Relaxed structures: Fe4Co8In3Ga

In Fe4Co8In3Ga, every Co atom was replaced by Mn, Ni or Ir. Each began in the structure of Fe4Co8In3Ga, and the atoms and the lattice relaxed within its symmetry.

Fe4Co8In3Ga (Pm-3m), spin-polarized, relaxed in PBEsol (Quantum ESPRESSO):
{"group": "Pm-3m", "cell": {"a": 5.816}, "sites": [["Co", "8g", 0.2418, 0.2418, 0.2418], ["Fe", "1b", 0.5, 0.5, 0.5], ["Fe", "3d", 0, 0, 0.5], ["Ga", "1a", 0, 0, 0], ["In", "3c", 0, 0.5, 0.5]]}

Fe4Mn8In3Ga (Pm-3m), spin-polarized, relaxed in r2SCAN (VASP):
{"group": "Pm-3m", "cell": {"a": 6.177}, "sites": [["Fe", "1b", 0.5, 0.5, 0.5], ["Fe", "3d", 0, 0, 0.5], ["Ga", "1a", 0, 0, 0], ["In", "3c", 0, 0.5, 0.5], ["Mn", "8g", 0.2397, 0.2397, 0.2397]]}

Fe4Ni8In3Ga (Pm-3m), spin-polarized, relaxed in r2SCAN (VASP):
{"group": "Pm-3m", "cell": {"a": 5.902}, "sites": [["Fe", "1b", 0.5, 0.5, 0.5], ["Fe", "3d", 0, 0, 0.5], ["Ga", "1a", 0, 0, 0], ["In", "3c", 0, 0.5, 0.5], ["Ni", "8g", 0.2375, 0.2375, 0.2375]]}

Fe4Ir8In3Ga (Pm-3m), spin-polarized, relaxed in r2SCAN (VASP):
{"group": "Pm-3m", "cell": {"a": 6.198}, "sites": [["Fe", "1b", 0.5, 0.5, 0.5], ["Fe", "3d", 0, 0, 0.5], ["Ga", "1a", 0, 0, 0], ["In", "3c", 0, 0.5, 0.5], ["Ir", "8g", 0.2421, 0.2421, 0.2421]]}

Fe4Ir8In3Ga (Pm-3m), held on the lattice of Fe4Co8In3Ga, spin-polarized, relaxed in PBEsol (Quantum ESPRESSO):
{"group": "Pm-3m", "cell": {"a": 5.816}, "sites": [["Fe", "1b", 0.5, 0.5, 0.5], ["Fe", "3d", 0, 0, 0.5], ["Ga", "1a", 0, 0, 0], ["In", "3c", 0, 0.5, 0.5], ["Ir", "8g", 0.244, 0.244, 0.244]]}

Fe4Ir8In3Ga (Pm-3m), held on the lattice of Fe4Co8In3Ga, spin-polarized, relaxed in r2SCAN (VASP):
{"group": "Pm-3m", "cell": {"a": 5.88}, "sites": [["Fe", "1b", 0.5, 0.5, 0.5], ["Fe", "3d", 0, 0, 0.5], ["Ga", "1a", 0, 0, 0], ["In", "3c", 0, 0.5, 0.5], ["Ir", "8g", 0.2433, 0.2433, 0.2433]]}
